Relaxed structures: Y2Rh4AlGe3

The amount of Au in Y2Rh4AlGe3 was varied, by putting it in place of one Rh atom (site 1 of 3) in cells of 20 and 10 atoms. In each cell the atoms and the lattice relaxed.

Y2Rh4AlGe3 (P-4m2), relaxed in PBEsol (our DFT code):
{"group": "P-4m2", "cell": {"a": 4.091, "c": 10.271}, "sites": [["Al", "1c", 0.5, 0.5, 0.5], ["Ge", "1d", 0, 0, 0.5], ["Ge", "2g", 0, 0.5, 0.8691], ["Rh", "1a", 0, 0, 0], ["Rh", "1b", 0.5, 0.5, 0], ["Rh", "2g", 0, 0.5, 0.6349], ["Y", "2g", 0, 0.5, 0.2484]]}

Y2Rh4AlGe3 (P-4m2), relaxed in LDA (Quantum ESPRESSO):
{"group": "P-4m2", "cell": {"a": 4.061, "c": 10.174}, "sites": [["Al", "1c", 0.5, 0.5, 0.5], ["Ge", "1d", 0, 0, 0.5], ["Ge", "2g", 0, 0.5, 0.8688], ["Rh", "1a", 0, 0, 0], ["Rh", "1b", 0.5, 0.5, 0], ["Rh", "2g", 0, 0.5, 0.6347], ["Y", "2g", 0, 0.5, 0.2484]]}

Y2Rh4AlGe3 (P-4m2), relaxed in BEEF-vdW (VASP):
{"group": "P-4m2", "cell": {"a": 4.152, "c": 10.432}, "sites": [["Al", "1c", 0.5, 0.5, 0.5], ["Ge", "1d", 0, 0, 0.5], ["Ge", "2g", 0, 0.5, 0.869], ["Rh", "1a", 0, 0, 0], ["Rh", "1b", 0.5, 0.5, 0], ["Rh", "2g", 0, 0.5, 0.635], ["Y", "2g", 0, 0.5, 0.2489]]}

Y2Rh4AlGe3 (P-4m2), relaxed in LAK (VASP):
{"group": "P-4m2", "cell": {"a": 4.18, "c": 10.369}, "sites": [["Al", "1c", 0.5, 0.5, 0.5], ["Ge", "1d", 0, 0, 0.5], ["Ge", "2g", 0, 0.5, 0.8694], ["Rh", "1a", 0, 0, 0], ["Rh", "1b", 0.5, 0.5, 0], ["Rh", "2g", 0, 0.5, 0.6339], ["Y", "2g", 0, 0.5, 0.2524]]}

Y2Rh4AlGe3 (P-4m2), relaxed in HSE06 (our DFT code):
{"group": "P-4m2", "cell": {"a": 4.117, "c": 10.232}, "sites": [["Al", "1c", 0.5, 0.5, 0.5], ["Ge", "1d", 0, 0, 0.5], ["Ge", "2g", 0, 0.5, 0.8702], ["Rh", "1a", 0, 0, 0], ["Rh", "1b", 0.5, 0.5, 0], ["Rh", "2g", 0, 0.5, 0.6339], ["Y", "2g", 0, 0.5, 0.2493]]}

Au substituting for Rh (site 1 of 3) in Y2Rh4AlGe3 (P-4m2), 12.5% Au, relaxed in r2SCAN (our DFT code):
{"group": "I-42m", "cell": {"a": 5.829, "c": 20.835}, "sites": [["Al", "4d", 0, 0.5, 0.25], ["Au", "2a", 0, 0, 0], ["Ge", "4e", 0, 0, 0.2513], ["Ge", "8i", 0.2378, 0.2378, 0.4313], ["Rh", "2b", 0, 0, 0.5], ["Rh", "4c", 0, 0.5, 0], ["Rh", "8i", 0.2476, 0.2476, 0.8165], ["Y", "8i", 0.2488, 0.2488, 0.1275]]}

Au substituting for Rh (site 1 of 3) in Y2Rh4AlGe3 (P-4m2), 12.5% Au, relaxed in PBEsol (our DFT code):
{"group": "I-42m", "cell": {"a": 5.786, "c": 20.784}, "sites": [["Al", "4d", 0, 0.5, 0.25], ["Au", "2a", 0, 0, 0], ["Ge", "4e", 0, 0, 0.252], ["Ge", "8i", 0.238, 0.238, 0.4312], ["Rh", "2b", 0, 0, 0.5], ["Rh", "4c", 0, 0.5, 0], ["Rh", "8i", 0.2462, 0.2462, 0.8167], ["Y", "8i", 0.2493, 0.2493, 0.127]]}

Au substituting for Rh (site 1 of 3) in Y2Rh4AlGe3 (P-4m2), 12.5% Au, relaxed in BEEF-vdW (VASP):
{"group": "I-42m", "cell": {"a": 5.881, "c": 21.086}, "sites": [["Al", "4d", 0, 0.5, 0.25], ["Au", "2a", 0, 0, 0], ["Ge", "4e", 0, 0, 0.2526], ["Ge", "8i", 0.2372, 0.2372, 0.4309], ["Rh", "2b", 0, 0, 0.5], ["Rh", "4c", 0, 0.5, 0], ["Rh", "8i", 0.2451, 0.2451, 0.8165], ["Y", "8i", 0.2497, 0.2497, 0.1274]]}

Au substituting for Rh (site 1 of 3) in Y2Rh4AlGe3 (P-4m2), 12.5% Au, relaxed in LAK (VASP):
{"group": "I-42m", "cell": {"a": 5.914, "c": 20.996}, "sites": [["Al", "4d", 0, 0.5, 0.25], ["Au", "2a", 0, 0, 0], ["Ge", "4e", 0, 0, 0.2514], ["Ge", "8i", 0.2376, 0.2376, 0.431], ["Rh", "2b", 0, 0, 0.5], ["Rh", "4c", 0, 0.5, 0], ["Rh", "8i", 0.2475, 0.2475, 0.8161], ["Y", "8i", 0.2492, 0.2492, 0.1289]]}

Au substituting for Rh (site 1 of 3) in Y2Rh4AlGe3 (P-4m2), 12.5% Au, relaxed in HSE06 (our DFT code):
{"group": "I-42m", "cell": {"a": 5.818, "c": 20.762}, "sites": [["Al", "4d", 0, 0.5, 0.25], ["Au", "2a", 0, 0, 0], ["Ge", "4e", 0, 0, 0.2519], ["Ge", "8i", 0.2363, 0.2363, 0.4311], ["Rh", "2b", 0, 0, 0.5], ["Rh", "4c", 0, 0.5, 0], ["Rh", "8i", 0.2463, 0.2463, 0.8162], ["Y", "8i", 0.2488, 0.2488, 0.1277]]}

Au substituting for Rh (site 1 of 3) in Y2Rh4AlGe3 (P-4m2), 25% Au, relaxed in r2SCAN (our DFT code):
10
Lattice="4.1248 0 0 0 4.1248 0 0 0 10.5442" pbc="T T T"
Au 0 0 0
Rh 2.062 2.062 0
Ge 2.062 0 1.513
Y 0 2.062 2.714
Rh 2.062 0 3.889
Ge 0 0 5.272
Al 2.062 2.062 5.272
Rh 0 2.062 6.655
Y 2.062 0 7.83
Ge 0 2.062 9.031

Au substituting for Rh (site 1 of 3) in Y2Rh4AlGe3 (P-4m2), 25% Au, relaxed in PBEsol (our DFT code):
10
Lattice="4.0915 0 0 0 4.0915 0 0 0 10.5257" pbc="T T T"
Au 0 0 0
Rh 2.046 2.046 0
Ge 2.046 0 1.512
Y 0 2.046 2.699
Rh 2.046 0 3.878
Ge 0 0 5.263
Al 2.046 2.046 5.263
Rh 0 2.046 6.648
Y 2.046 0 7.827
Ge 0 2.046 9.014

Au substituting for Rh (site 1 of 3) in Y2Rh4AlGe3 (P-4m2), 25% Au, relaxed in LDA (Quantum ESPRESSO):
10
Lattice="4.0549 0 0 0 4.0549 0 0 0 10.4487" pbc="T T T"
Au 0 0 0
Rh 2.027 2.027 0
Ge 2.027 0 1.502
Y 0 2.027 2.674
Rh 2.027 0 3.849
Ge 0 0 5.224
Al 2.027 2.027 5.224
Rh 0 2.027 6.6
Y 2.027 0 7.774
Ge 0 2.027 8.947

Au substituting for Rh (site 1 of 3) in Y2Rh4AlGe3 (P-4m2), 25% Au, relaxed in BEEF-vdW (VASP):
10
Lattice="4.168 0 0 0 4.168 0 0 0 10.652" pbc="T T T"
Au 0 0 0
Rh 2.084 2.084 0
Ge 2.084 0 1.536
Y 0 2.084 2.744
Rh 2.084 0 3.935
Ge 0 0 5.326
Al 2.084 2.084 5.326
Rh 0 2.084 6.717
Y 2.084 0 7.908
Ge 0 2.084 9.116

Au substituting for Rh (site 1 of 3) in Y2Rh4AlGe3 (P-4m2), 25% Au, relaxed in LAK (VASP):
10
Lattice="4.1836 0 0 0 4.1836 0 0 0 10.6333" pbc="T T T"
Au 0 0 0
Rh 2.092 2.092 0
Ge 2.092 0 1.533
Y 0 2.092 2.769
Rh 2.092 0 3.931
Ge 0 0 5.317
Al 2.092 2.092 5.317
Rh 0 2.092 6.702
Y 2.092 0 7.864
Ge 0 2.092 9.1

Au substituting for Rh (site 1 of 3) in Y2Rh4AlGe3 (P-4m2), 25% Au, relaxed in HSE06 (our DFT code):
10
Lattice="4.109 0 0 0 4.109 0 0 0 10.5467" pbc="T T T"
Au 0 0 0
Rh 2.054 2.054 0
Ge 2.054 0 1.526
Y 0 2.054 2.718
Rh 2.054 0 3.895
Ge 0 0 5.273
Al 2.054 2.054 5.273
Rh 0 2.054 6.652
Y 2.054 0 7.829
Ge 0 2.054 9.021
